Monoclinic Ta2Pt2SiGe from first principles

Ta2Pt2SiGe was built from VPtGe (P21/m) by replacing V by Ta, then replacing 50% of the Ge by Si in an ordered pattern.

Method
The geometry is from r2SCAN (our DFT code, 500 eV cutoff) under symmetry constraints. Single-point runs followed with RPA@r2SCAN (VASP). Values from the hybrid HSE06 (our DFT code) and the machine-learned potential MACE-MPA-0 follow a separate relaxation.

Computing times, on virtual CPUs of a shared AMD EPYC server
Method | k-points | One run
r2SCAN (our DFT code) | 9×11×6 | 2.3 min on 1 CPU
r2SCAN (VASP) | 9×11×6 | not given
MS1 (VASP) | 9×11×6 | not given
r2SCAN+rVV10 (our DFT code) | 9×11×6 | 80 s on 1 CPU
HSE06 (our DFT code) | 7×9×5 | 84 s on 4 CPUs
HISS (our DFT code) | 7×9×5 | 70 s on 4 CPUs
RPA@r2SCAN (VASP) | n/a | not given
MACE-MPA-0 | n/a | under 1 s on 1 CPU
One run is the wall time to compute the 6-atom cell from scratch, at fixed geometry with those k-points, plus any analysis of its bands, orbitals and charges, which differs between methods. The RPA's time for a cell covers about twenty starts of its program, on the primitive cell and several k-meshes, which count as one run.

The RPA's numerical error is about 5 meV per atom in a crystal with a clear gap and 15 in one without, or at times three times that, so it doesn't resolve smaller differences. HSE06 tends to make a metal's bands too wide and its moments too large, so a GGA is often nearer to measurement. The density of states is a broadened average over interpolated bands, and can be 20% or more from the value at the Fermi level itself.

Structure
The crystal is monoclinic, Pm (No. 6), with a = 4.208 Å, b = 3.513 Å, c = 6.541 Å, β = 101.3°. Its sites are Ta 1b (0.247, 1/2, 0.491), 1a (0.756, 0, 0.503); Si 1b (0.649, 1/2, 0.181); Ge 1a (0.347, 0, 0.818); Pt 1b (0.815, 1/2, 0.849), 1a (0.186, 0, 0.158).

Properties
Property | r2SCAN | HSE06 | RPA@r2SCAN | MACE-MPA-0
Formation energy (eV/atom) | −0.456 | −0.557 | −0.440 | −0.434
Volume per atom (Å³) | 15.80 | 15.70 | n/a | 16.23
Bulk modulus (GPa) | n/a | n/a | n/a | 160
Density of states at E_F (states/eV per atom) | 0.34 | 0.26 | n/a | n/a

It has no band gap in r2SCAN. It has none in HSE06 or HISS either.

Stability
At 0 K, MACE-MPA-0 finds a vibration that is very soft or unstable.